Relaxed structures: Zr5CuPb3

Biaxial strain was applied to Zr5CuPb3 in the (10-10) plane. Positive strain is tensile. Indices refer to the conventional cell of the ordered crystal (P63/mcm). The atoms and the rest of the lattice relaxed, so that the only stress is the imposed one.

Zr5CuPb3 (P63/mcm), relaxed in PBE:
{"group": "P6_3/mcm", "cell": {"a": 8.784, "c": 5.956}, "sites": [["Cu", "2b", 0, 0, 0], ["Pb", "6g", 0, 0.3869, 0.75], ["Zr", "4d", "1/3", "2/3", 0], ["Zr", "6g", 0, 0.2581, 0.25]]}

Zr5CuPb3 (P63/mcm), -1% biaxial strain in the (10-10) plane, relaxed in PBE:
{"group": "Cmcm", "cell": {"a": 15.313, "b": 8.696, "c": 5.896}, "sites": [["Cu", "4a", 0, 0, 0], ["Pb", "4c", 0, 0.3865, 0.25], ["Pb", "8g", 0.1933, 0.1931, 0.75], ["Zr", "4c", 0, 0.2581, 0.75], ["Zr", "8e", 0.1662, 0.5, 0], ["Zr", "8g", 0.1294, 0.1298, 0.25]]}

Zr5CuPb3 (P63/mcm), -0.5% biaxial strain in the (10-10) plane, relaxed in PBE:
{"group": "Cmcm", "cell": {"a": 15.263, "b": 8.74, "c": 5.926}, "sites": [["Cu", "4a", 0, 0, 0], ["Pb", "4c", 0, 0.3867, 0.25], ["Pb", "8g", 0.1934, 0.1933, 0.75], ["Zr", "4c", 0, 0.2581, 0.75], ["Zr", "8e", 0.1664, 0.5, 0], ["Zr", "8g", 0.1292, 0.1294, 0.25]]}

Zr5CuPb3 (P63/mcm), +0.5% biaxial strain in the (10-10) plane, relaxed in PBE:
{"group": "Cmcm", "cell": {"a": 15.167, "b": 8.828, "c": 5.985}, "sites": [["Cu", "4a", 0, 0, 0], ["Pb", "4c", 0, 0.387, 0.25], ["Pb", "8g", 0.1935, 0.1936, 0.75], ["Zr", "4c", 0, 0.2582, 0.75], ["Zr", "8e", 0.1669, 0.5, 0], ["Zr", "8g", 0.1289, 0.1287, 0.25]]}

Zr5CuPb3 (P63/mcm), +1% biaxial strain in the (10-10) plane, relaxed in PBE:
{"group": "Cmcm", "cell": {"a": 15.119, "b": 8.872, "c": 6.015}, "sites": [["Cu", "4a", 0, 0, 0], ["Pb", "4c", 0, 0.3871, 0.75], ["Pb", "8g", 0.1936, 0.1937, 0.25], ["Zr", "4c", 0, 0.2583, 0.25], ["Zr", "8e", 0.1671, 0.5, 0], ["Zr", "8g", 0.1288, 0.1284, 0.75]]}

Zr5CuPb3 (P63/mcm), +1% biaxial strain in the (10-10) plane, other dimensions held, relaxed in PBE:
{"group": "Cmcm", "cell": {"a": 15.215, "b": 8.872, "c": 6.015}, "sites": [["Cu", "4a", 0, 0, 0], ["Pb", "4c", 0, 0.3872, 0.75], ["Pb", "8g", 0.1936, 0.1937, 0.25], ["Zr", "4c", 0, 0.2578, 0.25], ["Zr", "8e", 0.1669, 0.5, 0], ["Zr", "8g", 0.1287, 0.1284, 0.75]]}
